Relaxed structures: IrZnIn2

In IrZnIn2, every Ir atom was replaced by Cu, Pt or Au. Each began in the structure of IrZnIn2, and the atoms and the lattice relaxed within its symmetry.

IrZnIn2 (P63/mmc), relaxed in r2SCAN+SOC:
{"group": "P6_3/mmc", "cell": {"a": 4.443, "c": 8.599}, "sites": [["In", "4f", "1/3", "2/3", 0.582], ["Ir", "2c", "1/3", "2/3", 0.25], ["Zn", "2b", 0, 0, 0.25]]}

IrZnIn2 (P63/mmc), relaxed in HSE06:
{"group": "P6_3/mmc", "cell": {"a": 4.452, "c": 8.569}, "sites": [["In", "4f", "1/3", "2/3", 0.5811], ["Ir", "2c", "1/3", "2/3", 0.25], ["Zn", "2b", 0, 0, 0.25]]}

IrZnIn2 (P63/mmc), relaxed in HSEsol:
{"group": "P6_3/mmc", "cell": {"a": 4.407, "c": 8.495}, "sites": [["In", "4f", "1/3", "2/3", 0.5814], ["Ir", "2c", "1/3", "2/3", 0.25], ["Zn", "2b", 0, 0, 0.25]]}

CuZnIn2 (P63/mmc), unstable to distortion according to a learned potential, relaxed in PBEsol:
{"group": "P6_3/mmc", "cell": {"a": 4.258, "c": 9.859}, "sites": [["Cu", "2c", "1/3", "2/3", 0.25], ["In", "4f", "1/3", "2/3", 0.5921], ["Zn", "2b", 0, 0, 0.25]]}

CuZnIn2 (P63/mmc), unstable to distortion according to a learned potential, relaxed in r2SCAN+SOC:
{"group": "P6_3/mmc", "cell": {"a": 4.278, "c": 9.975}, "sites": [["Cu", "2c", "1/3", "2/3", 0.25], ["In", "4f", "1/3", "2/3", 0.5937], ["Zn", "2b", 0, 0, 0.25]]}

CuZnIn2 (P63/mmc), unstable to distortion according to a learned potential, relaxed in HSE06:
{"group": "P6_3/mmc", "cell": {"a": 4.358, "c": 9.904}, "sites": [["Cu", "2c", "1/3", "2/3", 0.25], ["In", "4f", "1/3", "2/3", 0.5925], ["Zn", "2b", 0, 0, 0.25]]}

CuZnIn2 (P63/mmc), unstable to distortion according to a learned potential, relaxed in HSEsol:
{"group": "P6_3/mmc", "cell": {"a": 4.29, "c": 9.749}, "sites": [["Cu", "2c", "1/3", "2/3", 0.25], ["In", "4f", "1/3", "2/3", 0.5925], ["Zn", "2b", 0, 0, 0.25]]}

PtZnIn2 (P63/mmc), unstable to distortion according to a learned potential, relaxed in PBEsol:
{"group": "P6_3/mmc", "cell": {"a": 4.494, "c": 8.71}, "sites": [["In", "4f", "1/3", "2/3", 0.5818], ["Pt", "2c", "1/3", "2/3", 0.25], ["Zn", "2b", 0, 0, 0.25]]}

PtZnIn2 (P63/mmc), unstable to distortion according to a learned potential, relaxed in r2SCAN+SOC:
{"group": "P6_3/mmc", "cell": {"a": 4.512, "c": 8.751}, "sites": [["In", "4f", "1/3", "2/3", 0.5823], ["Pt", "2c", "1/3", "2/3", 0.25], ["Zn", "2b", 0, 0, 0.25]]}

PtZnIn2 (P63/mmc), unstable to distortion according to a learned potential, relaxed in HSE06:
{"group": "P6_3/mmc", "cell": {"a": 4.559, "c": 8.581}, "sites": [["In", "4f", "1/3", "2/3", 0.5808], ["Pt", "2c", "1/3", "2/3", 0.25], ["Zn", "2b", 0, 0, 0.25]]}

PtZnIn2 (P63/mmc), unstable to distortion according to a learned potential, relaxed in HSEsol:
{"group": "P6_3/mmc", "cell": {"a": 4.508, "c": 8.469}, "sites": [["In", "4f", "1/3", "2/3", 0.581], ["Pt", "2c", "1/3", "2/3", 0.25], ["Zn", "2b", 0, 0, 0.25]]}

AuZnIn2 (P63/mmc), unstable to distortion according to a learned potential, relaxed in PBEsol:
{"group": "P6_3/mmc", "cell": {"a": 4.463, "c": 9.923}, "sites": [["Au", "2c", "1/3", "2/3", 0.25], ["In", "4f", "1/3", "2/3", 0.5865], ["Zn", "2b", 0, 0, 0.25]]}

AuZnIn2 (P63/mmc), unstable to distortion according to a learned potential, relaxed in r2SCAN+SOC:
{"group": "P6_3/mmc", "cell": {"a": 4.408, "c": 10.567}, "sites": [["Au", "2c", "1/3", "2/3", 0.25], ["In", "4f", "1/3", "2/3", 0.5902], ["Zn", "2b", 0, 0, 0.25]]}

AuZnIn2 (P63/mmc), unstable to distortion according to a learned potential, relaxed in HSE06:
{"group": "P6_3/mmc", "cell": {"a": 4.516, "c": 10.117}, "sites": [["Au", "2c", "1/3", "2/3", 0.25], ["In", "4f", "1/3", "2/3", 0.5882], ["Zn", "2b", 0, 0, 0.25]]}

AuZnIn2 (P63/mmc), unstable to distortion according to a learned potential, relaxed in HSEsol (doubtful: it relaxed to a cell whose proportions differ from the given one's by over 8%):
{"group": "P6_3/mmc", "cell": {"a": 4.466, "c": 9.859}, "sites": [["Au", "2c", "1/3", "2/3", 0.25], ["In", "4f", "1/3", "2/3", 0.5873], ["Zn", "2b", 0, 0, 0.25]]}

CuZnIn2 (P63/mmc), held on the lattice of IrZnIn2, relaxed in r2SCAN:
{"group": "P6_3/mmc", "cell": {"a": 4.442, "c": 8.608}, "sites": [["Cu", "2c", "1/3", "2/3", 0.25], ["In", "4f", "1/3", "2/3", 0.5812], ["Zn", "2b", 0, 0, 0.25]]}

CuZnIn2 (P63/mmc), held on the lattice of IrZnIn2, relaxed in PBEsol:
{"group": "P6_3/mmc", "cell": {"a": 4.421, "c": 8.569}, "sites": [["Cu", "2c", "1/3", "2/3", 0.25], ["In", "4f", "1/3", "2/3", 0.5809], ["Zn", "2b", 0, 0, 0.25]]}

CuZnIn2 (P63/mmc), held on the lattice of IrZnIn2, relaxed in r2SCAN+SOC:
{"group": "P6_3/mmc", "cell": {"a": 4.443, "c": 8.599}, "sites": [["Cu", "2c", "1/3", "2/3", 0.25], ["In", "4f", "1/3", "2/3", 0.5811], ["Zn", "2b", 0, 0, 0.25]]}

CuZnIn2 (P63/mmc), held on the lattice of IrZnIn2, relaxed in HSE06:
{"group": "P6_3/mmc", "cell": {"a": 4.452, "c": 8.569}, "sites": [["Cu", "2c", "1/3", "2/3", 0.25], ["In", "4f", "1/3", "2/3", 0.5805], ["Zn", "2b", 0, 0, 0.25]]}

CuZnIn2 (P63/mmc), held on the lattice of IrZnIn2, relaxed in HSEsol:
{"group": "P6_3/mmc", "cell": {"a": 4.407, "c": 8.495}, "sites": [["Cu", "2c", "1/3", "2/3", 0.25], ["In", "4f", "1/3", "2/3", 0.5807], ["Zn", "2b", 0, 0, 0.25]]}
